Relaxed structures: Mn3Sn2S2

One point defect at a time was put into Mn3Sn2S2: S vacancy; Mn vacancy; Sn vacancy (6-fold site). The perfect cell has 28 atoms. Its lattice was held, and the atoms relaxed.

A neutral S vacancy in Mn3Sn2S2 (R-3m), 28-atom cell, spin-polarized, relaxed in PBEsol:
{"group": "R3m", "cell": {"a": 10.659, "c": 13.488}, "sites": [["Mn", "9b", 0.0785, 0.1569, 0.1631], ["Mn", "9b", 0.1686, 0.0843, 0.8305], ["Mn", "18c", 0.0001, 0.2492, 0.4985], ["S", "3a", 0, 0, 0.7152], ["S", "9b", 0.0002, 0.5001, 0.2824], ["S", "9b", 0.0062, 0.5031, 0.7187], ["Sn", "3a", 0, 0, 0.5109], ["Sn", "3a", 0, 0, 0.9955], ["Sn", "9b", 0.0121, 0.5061, 0.998], ["Sn", "9b", 0.1689, 0.3378, 0.842]]}

A neutral Mn vacancy in Mn3Sn2S2 (R-3m), 28-atom cell, spin-polarized, relaxed in PBEsol:
{"group": "C2/m", "cell": {"a": 10.897, "b": 10.659, "c": 7.622, "beta": 91.76}, "sites": [["Mn", "2b", 0, 0.5, 0], ["Mn", "4f", 0.25, 0.25, 0.5], ["Mn", "8j", 0.1227, 0.1268, 0.2511], ["Mn", "8j", 0.1271, 0.3761, 0.248], ["S", "4i", 0.0333, 0.5, 0.7169], ["S", "4i", 0.0375, 0, 0.7411], ["S", "8j", 0.2163, 0.253, 0.7836], ["Sn", "4g", 0, 0.2463, 0], ["Sn", "4h", 0, 0.2535, 0.5], ["Sn", "4i", 0.2328, 0, 0.5143], ["Sn", "4i", 0.2419, 0, 0.9987]]}

A neutral Sn vacancy (6-fold site) in Mn3Sn2S2 (R-3m), 28-atom cell, spin-polarized, relaxed in PBEsol:
{"group": "R-3m", "cell": {"a": 10.659, "c": 13.488}, "sites": [["Mn", "18g", 0, 0.249, 0.5], ["Mn", "18h", 0.0836, 0.1673, 0.1746], ["S", "6c", 0, 0, 0.2896], ["S", "18h", 0.0108, 0.5054, 0.7186], ["Sn", "3b", 0, 0, 0.5], ["Sn", "9d", 0, 0.5, 0.5], ["Sn", "9e", 0, 0.5, 0]]}
